Relaxed structures: ZnGeP2

Biaxial strain was applied to ZnGeP2 in the (110) plane. Positive strain is tensile. The atoms and the rest of the lattice relaxed, so that the only stress is the imposed one.

ZnGeP2 (I-42d), relaxed in HSE06 (VASP):
{"group": "I-42d", "cell": {"a": 5.471, "c": 10.738}, "sites": [["Ge", "4b", 0, 0, 0.5], ["P", "8d", 0.2422, 0.75, 0.625], ["Zn", "4a", 0, 0, 0]]}

ZnGeP2 (I-42d), relaxed in GAM (VASP):
{"group": "I-42d", "cell": {"a": 5.509, "c": 10.81}, "sites": [["Ge", "4b", 0, 0, 0.5], ["P", "8d", 0.241, 0.25, 0.625], ["Zn", "4a", 0, 0, 0]]}

ZnGeP2 (I-42d), relaxed in vdW-DF2 (SIESTA):
{"group": "I-42d", "cell": {"a": 5.678, "c": 11.198}, "sites": [["Ge", "4b", 0, 0, 0.5], ["P", "8d", 0.247, 0.75, 0.625], ["Zn", "4a", 0, 0, 0]]}

ZnGeP2 (I-42d), -0.5% biaxial strain in the (110) plane, relaxed in HSE06 (VASP):
{"group": "Fdd2", "cell": {"a": 7.699, "b": 7.755, "c": 10.685}, "sites": [["Ge", "8a", 0, 0, 0.7502], ["P", "16b", 0.0037, 0.2461, 0.8747], ["Zn", "8a", 0, 0, 0.2503]]}

ZnGeP2 (I-42d), -0.5% biaxial strain in the (110) plane, relaxed in PBEsol (VASP):
{"group": "Fdd2", "cell": {"a": 7.635, "b": 7.695, "c": 10.656}, "sites": [["Ge", "8a", 0, 0, 0.7502], ["P", "16b", 0.0009, 0.2489, 0.8747], ["Zn", "8a", 0, 0, 0.2504]]}

ZnGeP2 (I-42d), -0.5% biaxial strain in the (110) plane, relaxed in GAM (VASP):
{"group": "Fdd2", "cell": {"a": 7.752, "b": 7.809, "c": 10.756}, "sites": [["Ge", "8a", 0, 0, 0.7498], ["P", "16b", 0.0044, 0.2545, 0.1252], ["Zn", "8a", 0, 0, 0.2498]]}

ZnGeP2 (I-42d), -0.5% biaxial strain in the (110) plane, relaxed in vdW-DF2 (SIESTA):
{"group": "Fdd2", "cell": {"a": 7.989, "b": 8.047, "c": 11.143}, "sites": [["Ge", "8a", 0, 0, 0.7503], ["P", "16b", 0.0014, 0.2485, 0.8748], ["Zn", "8a", 0, 0, 0.2502]]}

ZnGeP2 (I-42d), -1% biaxial strain in the (110) plane, relaxed in HSE06 (VASP):
{"group": "Fdd2", "cell": {"a": 7.66, "b": 7.777, "c": 10.631}, "sites": [["Ge", "8a", 0, 0, 0.7495], ["P", "16b", 0.0035, 0.2539, 0.1256], ["Zn", "8a", 0, 0, 0.2493]]}

ZnGeP2 (I-42d), -1% biaxial strain in the (110) plane, relaxed in PBEsol (VASP):
{"group": "Fdd2", "cell": {"a": 7.597, "b": 7.718, "c": 10.602}, "sites": [["Ge", "8a", 0, 0, 0.7495], ["P", "16b", 0.0008, 0.2512, 0.1256], ["Zn", "8a", 0, 0, 0.2492]]}

ZnGeP2 (I-42d), -1% biaxial strain in the (110) plane, relaxed in GAM (VASP):
{"group": "Fdd2", "cell": {"a": 7.713, "b": 7.829, "c": 10.702}, "sites": [["Ge", "8a", 0, 0, 0.7505], ["P", "16b", 0.0042, 0.2454, 0.8745], ["Zn", "8a", 0, 0, 0.2505]]}

ZnGeP2 (I-42d), -1% biaxial strain in the (110) plane, relaxed in vdW-DF2 (SIESTA):
{"group": "Fdd2", "cell": {"a": 7.949, "b": 8.067, "c": 11.087}, "sites": [["Ge", "8a", 0, 0, 0.7496], ["P", "16b", 0.0014, 0.2516, 0.1254], ["Zn", "8a", 0, 0, 0.2495]]}

ZnGeP2 (I-42d), -1.5% biaxial strain in the (110) plane, relaxed in HSE06 (VASP):
{"group": "Fdd2", "cell": {"a": 7.621, "b": 7.801, "c": 10.577}, "sites": [["Ge", "8a", 0, 0, 0.7507], ["P", "16b", 0.0034, 0.246, 0.8741], ["Zn", "8a", 0, 0, 0.251]]}

ZnGeP2 (I-42d), -1.5% biaxial strain in the (110) plane, relaxed in PBEsol (VASP):
{"group": "Fdd2", "cell": {"a": 7.558, "b": 7.742, "c": 10.549}, "sites": [["Ge", "8a", 0, 0, 0.7508], ["P", "16b", 0.0007, 0.2488, 0.874], ["Zn", "8a", 0, 0, 0.2512]]}

ZnGeP2 (I-42d), -1.5% biaxial strain in the (110) plane, relaxed in r2SCAN (VASP):
{"group": "Fdd2", "cell": {"a": 7.584, "b": 7.764, "c": 10.564}, "sites": [["Ge", "8a", 0, 0, 0.7507], ["P", "16b", 0.0018, 0.2477, 0.8741], ["Zn", "8a", 0, 0, 0.251]]}

ZnGeP2 (I-42d), -1.5% biaxial strain in the (110) plane, relaxed in GAM (VASP):
{"group": "Fdd2", "cell": {"a": 7.674, "b": 7.849, "c": 10.648}, "sites": [["Ge", "8a", 0, 0, 0.7507], ["P", "16b", 0.004, 0.2454, 0.8742], ["Zn", "8a", 0, 0, 0.2508]]}

ZnGeP2 (I-42d), -1.5% biaxial strain in the (110) plane, relaxed in vdW-DF2 (SIESTA):
{"group": "Fdd2", "cell": {"a": 7.909, "b": 8.088, "c": 11.031}, "sites": [["Ge", "8a", 0, 0, 0.7507], ["P", "16b", 0.0013, 0.2483, 0.8743], ["Zn", "8a", 0, 0, 0.2507]]}

ZnGeP2 (I-42d), -1.5% biaxial strain in the (110) plane, other dimensions held, relaxed in HSE06 (VASP):
{"group": "Fdd2", "cell": {"a": 7.621, "b": 7.737, "c": 10.577}, "sites": [["Ge", "8a", 0, 0, 0.7505], ["P", "16b", 0.0033, 0.2463, 0.8744], ["Zn", "8a", 0, 0, 0.2507]]}

ZnGeP2 (I-42d), -1.5% biaxial strain in the (110) plane, other dimensions held, relaxed in PBEsol (VASP):
{"group": "Fdd2", "cell": {"a": 7.558, "b": 7.673, "c": 10.549}, "sites": [["Ge", "8a", 0, 0, 0.7505], ["P", "16b", 0.0006, 0.249, 0.8744], ["Zn", "8a", 0, 0, 0.2508]]}

ZnGeP2 (I-42d), -1.5% biaxial strain in the (110) plane, other dimensions held, relaxed in r2SCAN (VASP):
{"group": "Fdd2", "cell": {"a": 7.584, "b": 7.699, "c": 10.564}, "sites": [["Ge", "8a", 0, 0, 0.7505], ["P", "16b", 0.0017, 0.248, 0.8744], ["Zn", "8a", 0, 0, 0.2507]]}

ZnGeP2 (I-42d), -1.5% biaxial strain in the (110) plane, other dimensions held, relaxed in GAM (VASP):
{"group": "Fdd2", "cell": {"a": 7.674, "b": 7.79, "c": 10.648}, "sites": [["Ge", "8a", 0, 0, 0.7505], ["P", "16b", 0.0039, 0.2457, 0.8745], ["Zn", "8a", 0, 0, 0.2506]]}

ZnGeP2 (I-42d), -1.5% biaxial strain in the (110) plane, other dimensions held, relaxed in vdW-DF2 (SIESTA):
{"group": "Fdd2", "cell": {"a": 7.909, "b": 8.029, "c": 11.031}, "sites": [["Ge", "8a", 0, 0, 0.7505], ["P", "16b", 0.0012, 0.2485, 0.8745], ["Zn", "8a", 0, 0, 0.2505]]}
